Computed properties of CuCdZn4O6 (R3)

CuCdZn4O6 was built from MgCdZn4O6 (R3; itself made from ZnO by substitution) by replacing Mg by Cu.

How was it computed?
VASP relaxed the cell in LDA, with PBE PAW potentials (O, Cu, Zn, Cd), a 520 eV cutoff, Gaussian smearing of 0.1 eV. A copy was also relaxed with the machine-learned potential CHGNet 0.3.0.

Computing times, on virtual CPUs of a shared server
Method | k-points | One run
LDA (VASP) | 7×7×7 | 3 min on 8 CPUs
CHGNet 0.3.0 | n/a | under 1 s on 1 CPU
One run is the wall time to compute the 12-atom cell from scratch, at fixed geometry with those k-points, plus any analysis of its bands, orbitals and charges, which differs between methods.

LDA often misses the gap of magnetic compounds like this one. The spins were started parallel, and another order may lie lower.

What does the calculation predict?
Property | Method and value
Formation energy (eV/atom) | LDA gives −1.408
Spin moment per atom (μB) | LDA gives 0.08
Volume per atom (Å³) | LDA gives 11.94, CHGNet 0.3.0 gives 13.04
Bulk modulus (GPa) | CHGNet 0.3.0 gives 106

It has no band gap in LDA, and the states at the Fermi level are mainly Cu d and O p.

What is known of its stability?
At 0 K, CHGNet 0.3.0 finds no imaginary vibration at the zone centre.

Where are the atoms?
The crystal is trigonal (R3). Its primitive cell in fractional coordinates:
a, b, c = 6.185, 6.185, 6.185 Å; α, β, γ = 53.88°, 53.88°, 53.88°
O 0.0043 0.7413 0.3853
O 0.8784 0.8784 0.8784
O 0.7413 0.3853 0.0043
O 0.5325 0.5325 0.5325
O 0.3853 0.0043 0.7413
O 0.2008 0.2008 0.2008
Cu 0.6572 0.6572 0.6572
Zn 0.1564 0.8369 0.5062
Zn 0.0021 0.0021 0.0021
Zn 0.8369 0.5062 0.1564
Zn 0.5062 0.1564 0.8369
Cd 0.3379 0.3379 0.3379